Relaxed structures: Al8C3N4

The amount of B in Al8C3N4 was varied, by putting it in place of one C atom (6-fold site) in cells of 45 and 30 atoms. In each cell the atoms and the lattice relaxed.

B substituting for C (6-fold site) in Al8C3N4 (R-3m), 11.1% B, relaxed in r2SCAN:
{"group": "C2/m", "cell": {"a": 5.592, "b": 9.684, "c": 18.479, "beta": 95.79}, "sites": [["Al", "4i", 0.0618, 0, 0.1857], ["Al", "4i", 0.1502, 0, 0.4502], ["Al", "4i", 0.1826, 0.5, 0.0524], ["Al", "4i", 0.2251, 0, 0.6772], ["Al", "8j", 0.0626, 0.3333, 0.1876], ["Al", "8j", 0.1499, 0.3333, 0.4499], ["Al", "8j", 0.185, 0.1675, 0.0524], ["Al", "8j", 0.226, 0.3336, 0.6772], ["B", "2a", 0, 0, 0], ["C", "4g", 0, "1/3", 0], ["C", "4i", 0.1897, 0, 0.5701], ["C", "8j", 0.1901, 0.3335, 0.5701], ["N", "4i", 0.0958, 0, 0.2871], ["N", "4i", 0.2138, 0.5, 0.1535], ["N", "8j", 0.0961, 0.3334, 0.2884], ["N", "8j", 0.2198, 0.1685, 0.1534]]}

B substituting for C (6-fold site) in Al8C3N4 (R-3m), 11.1% B, relaxed in PBEsol:
{"group": "C2/m", "cell": {"a": 5.599, "b": 9.698, "c": 18.493, "beta": 95.79}, "sites": [["Al", "4i", 0.062, 0, 0.1858], ["Al", "4i", 0.1501, 0, 0.4502], ["Al", "4i", 0.1822, 0.5, 0.0524], ["Al", "4i", 0.2251, 0, 0.6772], ["Al", "8j", 0.0626, 0.3333, 0.1878], ["Al", "8j", 0.1499, 0.3333, 0.4498], ["Al", "8j", 0.1851, 0.1676, 0.0524], ["Al", "8j", 0.2261, 0.3337, 0.6772], ["B", "2a", 0, 0, 0], ["C", "4g", 0, 0.3333, 0], ["C", "4i", 0.1898, 0, 0.5701], ["C", "8j", 0.1902, 0.3335, 0.5701], ["N", "4i", 0.0958, 0, 0.2873], ["N", "4i", 0.214, 0.5, 0.1536], ["N", "8j", 0.0962, 0.3333, 0.2887], ["N", "8j", 0.2198, 0.1686, 0.1536]]}

B substituting for C (6-fold site) in Al8C3N4 (R-3m), 16.7% B, relaxed in r2SCAN:
{"group": "R-3m", "cell": {"a": 3.228, "c": 110.86}, "sites": [["Al", "6c", 0, 0, 0.0316], ["Al", "6c", 0, 0, 0.0747], ["Al", "6c", 0, 0, 0.1127], ["Al", "6c", 0, 0, 0.1579], ["Al", "6c", 0, 0, 0.3427], ["Al", "6c", 0, 0, 0.3872], ["Al", "6c", 0, 0, 0.4247], ["Al", "6c", 0, 0, 0.4687], ["B", "3a", 0, 0, 0], ["C", "3b", 0, 0, 0.5], ["C", "6c", 0, 0, 0.0951], ["C", "6c", 0, 0, 0.4052], ["N", "6c", 0, 0, 0.0485], ["N", "6c", 0, 0, 0.1414], ["N", "6c", 0, 0, 0.3597], ["N", "6c", 0, 0, 0.4522]]}

B substituting for C (6-fold site) in Al8C3N4 (R-3m), 16.7% B, relaxed in PBEsol:
{"group": "R-3m", "cell": {"a": 3.232, "c": 110.956}, "sites": [["Al", "6c", 0, 0, 0.0316], ["Al", "6c", 0, 0, 0.0747], ["Al", "6c", 0, 0, 0.1127], ["Al", "6c", 0, 0, 0.1579], ["Al", "6c", 0, 0, 0.3427], ["Al", "6c", 0, 0, 0.3873], ["Al", "6c", 0, 0, 0.4247], ["Al", "6c", 0, 0, 0.4687], ["B", "3a", 0, 0, 0], ["C", "3b", 0, 0, 0.5], ["C", "6c", 0, 0, 0.0951], ["C", "6c", 0, 0, 0.4052], ["N", "6c", 0, 0, 0.0485], ["N", "6c", 0, 0, 0.1413], ["N", "6c", 0, 0, 0.3597], ["N", "6c", 0, 0, 0.4521]]}
